Relaxed structures: Ga2Al2PSb3

One point defect at a time was put into Ga2Al2PSb3: P vacancy; P-on-Ga antisite (next to 3 P and 1 Sb). The perfect cell has 32 atoms. Its lattice was held, and the atoms relaxed.

A neutral P vacancy in Ga2Al2PSb3 (R3m), 32-atom cell, relaxed in PBEsol (VASP):
{"group": "R3m", "cell": {"a": 8.462, "c": 41.469}, "sites": [["Al", "3a", 0, 0, 0.2767], ["Al", "3a", 0, 0, 0.7488], ["Al", "9b", 0.1681, 0.3362, 0.0804], ["Al", "9b", 0.1698, 0.3396, 0.5871], ["Ga", "3a", 0, 0, 0.5018], ["Ga", "3a", 0, 0, 0.9941], ["Ga", "9b", 0.1702, 0.3405, 0.3239], ["Ga", "9b", 0.1704, 0.3407, 0.8374], ["P", "9b", 0.1675, 0.335, 0.644], ["Sb", "3a", 0, 0, 0.0582], ["Sb", "3a", 0, 0, 0.5651], ["Sb", "3a", 0, 0, 0.8156], ["Sb", "9b", 0.0003, 0.5002, 0.8119], ["Sb", "9b", 0.1673, 0.3346, 0.3894], ["Sb", "9b", 0.1804, 0.3608, 0.9017]]}

A neutral P-on-Ga antisite (next to 3 P and 1 Sb) in Ga2Al2PSb3 (R3m), 32-atom cell, relaxed in PBEsol (VASP):
{"group": "R3m", "cell": {"a": 8.462, "c": 41.469}, "sites": [["Al", "3a", 0, 0, 0.2563], ["Al", "3a", 0, 0, 0.7494], ["Al", "9b", 0.0017, 0.5008, 0.7474], ["Al", "9b", 0.0022, 0.5011, 0.2562], ["Ga", "3a", 0, 0, 0.5004], ["Ga", "9b", 0.1668, 0.3336, 0.836], ["Ga", "9b", 0.1687, 0.3375, 0.3285], ["P", "3a", 0, 0, 0.3133], ["P", "3a", 0, 0, 0.9914], ["P", "9b", 0.0096, 0.5048, 0.3134], ["Sb", "3a", 0, 0, 0.0545], ["Sb", "3a", 0, 0, 0.5646], ["Sb", "3a", 0, 0, 0.8136], ["Sb", "9b", 0.0003, 0.5001, 0.5663], ["Sb", "9b", 0.0044, 0.5022, 0.8121], ["Sb", "9b", 0.1676, 0.3352, 0.3923]]}
